Relaxed structures: Nb3Ge

The amount of Ga in Nb3Ge was varied, by putting it in place of one Ge atom in cells of 32 and 16 atoms. In each cell the atoms and the lattice relaxed.

Ga substituting for Ge in Nb3Ge (Pm-3n), 12.5% Ga, relaxed in r2SCAN (VASP):
{"group": "Im-3", "cell": {"a": 10.292}, "sites": [["Ga", "2a", 0, 0, 0], ["Ge", "6b", 0, 0, 0.5], ["Ge", "8c", 0.25, 0.25, 0.25], ["Nb", "24g", 0, 0.1259, 0.2514], ["Nb", "24g", 0, 0.3738, 0.2494]]}

Ga substituting for Ge in Nb3Ge (Pm-3n), 12.5% Ga, relaxed in PBEsol (VASP):
{"group": "Im-3", "cell": {"a": 10.211}, "sites": [["Ga", "2a", 0, 0, 0], ["Ge", "6b", 0, 0, 0.5], ["Ge", "8c", 0.25, 0.25, 0.25], ["Nb", "24g", 0, 0.1258, 0.2514], ["Nb", "24g", 0, 0.3739, 0.2494]]}

Ga substituting for Ge in Nb3Ge (Pm-3n), 25% Ga, relaxed in r2SCAN (VASP):
{"group": "Fm-3", "cell": {"a": 10.295}, "sites": [["Ga", "4a", 0, 0, 0], ["Ge", "4b", 0, 0, 0.5], ["Ge", "8c", 0.25, 0.25, 0.25], ["Nb", "48h", 0, 0.1261, 0.2512]]}

Ga substituting for Ge in Nb3Ge (Pm-3n), 25% Ga, relaxed in PBEsol (VASP):
{"group": "Fm-3", "cell": {"a": 10.214}, "sites": [["Ga", "4a", 0, 0, 0], ["Ge", "4b", 0, 0, 0.5], ["Ge", "8c", 0.25, 0.25, 0.25], ["Nb", "48h", 0, 0.1263, 0.2512]]}
